TaNi (P4/nmm)

This crystal was derived from TaPd (P4/nmm) by replacing Pd by Ni.

How was it computed?
We optimised the atoms and lattice with plane-wave r2SCAN in our DFT code, keeping the symmetry. For comparison we relaxed it with the hybrid HSE06 (our DFT code).

Computing times, on virtual CPUs of a shared AMD EPYC server
Method | k-points | One run
r2SCAN (our DFT code) | 11×11×6 | 36 s on 1 CPU
SCAN (VASP) | 11×11×6 | not given
HSE06 (our DFT code) | 9×9×5 | 2.3 min on 2 CPUs
HSE12s (our DFT code) | 9×9×5 | 2.3 min on 2 CPUs
PBEsol+DMFT (w2dynamics) | 18×18×10 | not given
One run is the wall time to compute the 4-atom cell from scratch, at fixed geometry with those k-points, plus any analysis of its bands, orbitals and charges, which differs between methods. DMFT's k-points and times are for primitive cells, which can have fewer atoms, and one run covers its bands and all the iterations of its loop.

The properties listed below are for a state with no moment on Ni. The plasma energy is the unscreened one, from the bands' slopes on the Fermi surface, which was sampled on a fine grid of its own, and not on the k-mesh. It is not the plasmon's energy, which is shifted by transitions between bands. Among metals that have been measured, Drude fits to optical data mostly come within 10% of such values for simple and noble metals. They are up to about 40% lower for transition metals and their compounds, and lower still for strongly correlated ones. The mean over directions is a root mean square. Spin-orbit coupling can matter with Ta: in tests on metals with 5d elements, it lowered the plasma energy by 5% typically and 17% at most. The resistivity is only the part that phonons cause in a perfect, ordered crystal, by the Boltzmann equation with harmonic phonons and no thermal expansion. In tests, half of 74 compounds measured 1.1 to 2 times r2SCAN's value, or 1.2 to 2.1 times PBEsol's, in part from their defects. A quarter measured more, carbides often several times as much, and a few about a third less than was computed. Spin-orbit coupling is left out, and can matter with Ta: in tests with Ta, W, Re, Ir and Pt, leaving it out put the resistivity 4 to 36% low. The mean over directions is the inverse of the mean conductivity, and is near a polycrystal's value. HSE06 tends to make a metal's bands too wide and its moments too large, so a GGA is often nearer to measurement.

Where are the atoms?
The crystal is tetragonal (P4/nmm). Its primitive cell in extended XYZ format, in Å:
4
Lattice="3.1392 0 0 0 3.1392 0 0 0 5.7854" pbc="T T T"
Ni 1.57 0 3.562
Ni 0 1.57 2.223
Ta 1.57 0 0.927
Ta 0 1.57 4.859

What does the calculation predict?
Property | r2SCAN | HSE06
Formation energy (eV/atom) | −0.238 | −0.256
Volume per atom (Å³) | 14.25 | 14.23
Resistivity from phonons at 300 K (mean over directions), in μΩ cm | 15.5 | n/a
Drude plasma energy (mean over directions), in eV | 4.84 | n/a

It has no band gap in r2SCAN, and the states at the Fermi level are mainly Ta d and Ni d. It has none in HSE06 or HSE12s either. Dynamical mean-field theory (PBEsol+DMFT in w2dynamics; U = 8.5 eV and J = 0.93 eV on Ni d) describes the paramagnet at 600 K. Such results depend on U and J. The paramagnet is a Fermi liquid. It has a mass enhancement of 1.1 and no large unscreened d moment.

What is known of its stability?
At 0 K, r2SCAN finds no imaginary vibration in a supercell of 72 atoms.